Tetragonal Ca2Mg3InZn6 from first principles

This crystal was built from CaMg2Au3 (P4/mmm) by replacing Au by Ag, then replacing Ag by Zn, then replacing 25% of the Mg by In in an ordered pattern.

Structure relaxed by r2SCAN in a DFT program. Relaxed separately: the machine-learned potential PET-OMAD-S.

Computing times, on virtual CPUs of a shared AMD EPYC server
Method | k-points | One run
r2SCAN | 7×7×7 | 1.9 min on 1 CPU
PET-OMAD-S | n/a | under 1 s on 1 CPU
One run is the wall time to compute the 12-atom cell from scratch, at fixed geometry with those k-points, plus any analysis of its bands, orbitals and charges, which differs between methods.

The density of states is a broadened average over interpolated bands, and can be 20% or more from the value at the Fermi level itself.

data_Ca2Mg3InZn6
_symmetry_space_group_name_H-M 'I4mm'
_symmetry_Int_Tables_number 107
_cell_length_a 4.848
_cell_length_b 4.848
_cell_length_c 20.239
_cell_angle_alpha 90
_cell_angle_beta 90
_cell_angle_gamma 90
loop_
_atom_site_label
_atom_site_fract_x
_atom_site_fract_y
_atom_site_fract_z
In1 0 0 0.1738
Mg1 0 0 0.6725
Mg2 0 0 0.3281
Mg3 0 0 0.8291
Ca1 0 0 0.0008
Ca2 0 0 0.4967
Zn1 0 0.5 0.2537
Zn2 0 0.5 0.0973
Zn3 0 0.5 0.3984

Property | r2SCAN | PET-OMAD-S
Formation energy (eV/atom) | −0.123 | −0.126
Volume per atom (Å³) | 19.82 | 19.43
Density of states within 0.4 eV of E_F (states/eV per atom) | 0.34 | n/a

It has no band gap in r2SCAN.

At 0 K, r2SCAN finds it unstable, with imaginary vibration at the zone centre (down to 50i cm⁻¹).